Relaxed structures: InGa3Te2S2

Shear strain was applied to InGa3Te2S2 between [1-100] and [11-20]. The strain is the decrease of the right angle between them, in hundredths of a radian. Indices refer to the conventional cell of the ordered crystal (P3m1). Only the atoms relaxed in the strained cells.

InGa3Te2S2 (P3m1), relaxed in optPBE-vdW (VASP):
{"group": "P3m1", "cell": {"a": 3.972, "c": 16.733}, "sites": [["Ga", "1b", "1/3", "2/3", 0.1458], ["Ga", "1c", "2/3", "1/3", 0.6966], ["Ga", "1c", "2/3", "1/3", 0.8449], ["In", "1b", "1/3", "2/3", 0.3047], ["S", "1b", "1/3", "2/3", 0.9006], ["S", "1c", "2/3", "1/3", 0.0897], ["Te", "1b", "1/3", "2/3", 0.6154], ["Te", "1c", "2/3", "1/3", 0.4022]]}

InGa3Te2S2 (P3m1), relaxed in HSE06+D3(BJ) (our DFT code):
{"group": "P3m1", "cell": {"a": 3.85, "c": 15.969}, "sites": [["Ga", "1b", "1/3", "2/3", 0.1455], ["Ga", "1c", "2/3", "1/3", 0.6931], ["Ga", "1c", "2/3", "1/3", 0.8452], ["In", "1b", "1/3", "2/3", 0.308], ["S", "1b", "1/3", "2/3", 0.9029], ["S", "1c", "2/3", "1/3", 0.0876], ["Te", "1b", "1/3", "2/3", 0.609], ["Te", "1c", "2/3", "1/3", 0.4087]]}

InGa3Te2S2 (P3m1), relaxed in LDA (CP2K):
{"group": "P3m1", "cell": {"a": 3.857, "c": 16.037}, "sites": [["Ga", "1b", "1/3", "2/3", 0.1429], ["Ga", "1c", "2/3", "1/3", 0.6972], ["Ga", "1c", "2/3", "1/3", 0.8476], ["In", "1b", "1/3", "2/3", 0.3039], ["S", "1b", "1/3", "2/3", 0.9053], ["S", "1c", "2/3", "1/3", 0.085], ["Te", "1b", "1/3", "2/3", 0.6135], ["Te", "1c", "2/3", "1/3", 0.4045]]}

InGa3Te2S2 (P3m1), +1.12% shear strain between [1-100] and [11-20], relaxed in r2SCAN+D3(BJ) (our DFT code):
8
Lattice="3.381 1.9646 0 -3.3592 1.9269 0 0 0 16.4082" pbc="T T T"
S 1.134 1.964 1.463
Ga -1.112 1.95 2.387
In -1.113 1.936 4.993
Te 1.134 1.962 6.597
Te -1.112 1.931 10.105
Ga 1.134 1.953 11.437
Ga 1.134 1.942 13.868
S -1.112 1.928 14.783

InGa3Te2S2 (P3m1), +1.12% shear strain between [1-100] and [11-20], relaxed in rVV10 (our DFT code):
8
Lattice="3.4581 2.0094 0 -3.4359 1.9708 0 0 0 16.3671" pbc="T T T"
S 1.16 2.007 1.414
Ga -1.137 1.993 2.345
In -1.138 1.975 5.007
Te 1.16 2.005 6.641
Te -1.138 1.978 10.024
Ga 1.16 2.001 11.383
Ga 1.16 1.988 13.866
S -1.138 1.974 14.79

InGa3Te2S2 (P3m1), +1.12% shear strain between [1-100] and [11-20], relaxed in HSE06+D3(BJ) (our DFT code):
8
Lattice="3.3443 1.9433 0 -3.3227 1.9059 0 0 0 15.9636" pbc="T T T"
S 1.122 1.946 1.396
Ga -1.101 1.931 2.322
In -1.101 1.917 4.916
Te 1.122 1.942 6.523
Te -1.1 1.908 9.723
Ga 1.122 1.93 11.066
Ga 1.122 1.919 13.494
S -1.1 1.903 14.415

InGa3Te2S2 (P3m1), +1.12% shear strain between [1-100] and [11-20], relaxed in LDA (CP2K):
8
Lattice="3.3509 1.9471 0 -3.3293 1.9097 0 0 0 16.0421" pbc="T T T"
S 1.124 1.954 1.364
Ga -1.103 1.939 2.294
In -1.103 1.922 4.876
Te 1.124 1.95 6.489
Te -1.102 1.909 9.842
Ga 1.125 1.931 11.185
Ga 1.124 1.919 13.597
S -1.102 1.904 14.522

InGa3Te2S2 (P3m1), +2.25% shear strain between [1-100] and [11-20], relaxed in r2SCAN+D3(BJ) (our DFT code):
8
Lattice="3.392 1.9837 0 -3.3482 1.9078 0 0 0 16.4082" pbc="T T T"
S 1.145 1.984 1.463
Ga -1.1 1.954 2.387
In -1.103 1.928 4.993
Te 1.144 1.979 6.597
Te -1.101 1.915 10.105
Ga 1.145 1.96 11.437
Ga 1.145 1.938 13.868
S -1.101 1.908 14.783

InGa3Te2S2 (P3m1), +2.25% shear strain between [1-100] and [11-20], relaxed in rVV10 (our DFT code):
8
Lattice="3.4694 2.0289 0 -3.4246 1.9513 0 0 0 16.3671" pbc="T T T"
S 1.171 2.028 1.414
Ga -1.125 2 2.345
In -1.127 1.968 5.006
Te 1.17 2.023 6.641
Te -1.126 1.961 10.024
Ga 1.171 2.007 11.383
Ga 1.171 1.982 13.866
S -1.126 1.952 14.79

InGa3Te2S2 (P3m1), +2.25% shear strain between [1-100] and [11-20], relaxed in HSE06+D3(BJ) (our DFT code):
8
Lattice="3.3552 1.9621 0 -3.3119 1.8871 0 0 0 15.9636" pbc="T T T"
S 1.131 1.968 1.396
Ga -1.09 1.937 2.322
In -1.091 1.91 4.916
Te 1.131 1.961 6.523
Te -1.088 1.89 9.723
Ga 1.134 1.935 11.066
Ga 1.134 1.913 13.494
S -1.088 1.882 14.415

InGa3Te2S2 (P3m1), +2.25% shear strain between [1-100] and [11-20], relaxed in LDA (CP2K):
8
Lattice="3.3618 1.966 0 -3.3184 1.8908 0 0 0 16.0421" pbc="T T T"
S 1.133 1.975 1.364
Ga -1.092 1.943 2.291
In -1.094 1.917 4.874
Te 1.133 1.972 6.49
Te -1.09 1.889 9.843
Ga 1.137 1.934 11.186
Ga 1.136 1.914 13.598
S -1.09 1.883 14.522

InGa3Te2S2 (P3m1), +3.38% shear strain between [1-100] and [11-20], relaxed in r2SCAN+D3(BJ) (our DFT code):
8
Lattice="3.403 2.0027 0 -3.3373 1.8888 0 0 0 16.4082" pbc="T T T"
S 1.156 2 1.463
Ga -1.088 1.957 2.387
In -1.093 1.917 4.994
Te 1.154 1.993 6.597
Te -1.09 1.903 10.104
Ga 1.157 1.97 11.436
Ga 1.156 1.936 13.868
S -1.089 1.891 14.783

InGa3Te2S2 (P3m1), +3.38% shear strain between [1-100] and [11-20], relaxed in rVV10 (our DFT code):
8
Lattice="3.4806 2.0484 0 -3.4134 1.9319 0 0 0 16.3671" pbc="T T T"
S 1.182 2.049 1.417
Ga -1.114 2.006 2.344
In -1.116 1.958 5.005
Te 1.181 2.041 6.643
Te -1.115 1.945 10.023
Ga 1.183 2.014 11.383
Ga 1.182 1.976 13.866
S -1.114 1.932 14.787

InGa3Te2S2 (P3m1), +3.38% shear strain between [1-100] and [11-20], relaxed in optPBE-vdW (VASP):
8
Lattice="3.4737 2.0443 0 -3.4066 1.928 0 0 0 16.7307" pbc="T T T"
S 1.177 2.046 1.502
Ga -1.115 2.003 2.438
In -1.115 1.958 5.097
Te 1.178 2.04 6.73
Te -1.111 1.938 10.296
Ga 1.182 2.006 11.656
Ga 1.182 1.971 14.137
S -1.11 1.928 15.067

InGa3Te2S2 (P3m1), +3.38% shear strain between [1-100] and [11-20], relaxed in HSE06+D3(BJ) (our DFT code):
8
Lattice="3.366 1.9809 0 -3.301 1.8683 0 0 0 15.9636" pbc="T T T"
S 1.141 1.99 1.398
Ga -1.08 1.942 2.323
In -1.083 1.903 4.917
Te 1.14 1.98 6.525
Te -1.076 1.873 9.721
Ga 1.147 1.941 11.064
Ga 1.146 1.908 13.493
S -1.075 1.86 14.414

InGa3Te2S2 (P3m1), +3.38% shear strain between [1-100] and [11-20], relaxed in LDA (CP2K):
8
Lattice="3.3726 1.9848 0 -3.3075 1.8719 0 0 0 16.0421" pbc="T T T"
S 1.146 1.99 1.362
Ga -1.077 1.941 2.288
In -1.085 1.908 4.872
Te 1.142 1.99 6.491
Te -1.079 1.876 9.844
Ga 1.147 1.943 11.187
Ga 1.146 1.913 13.6
S -1.079 1.865 14.524
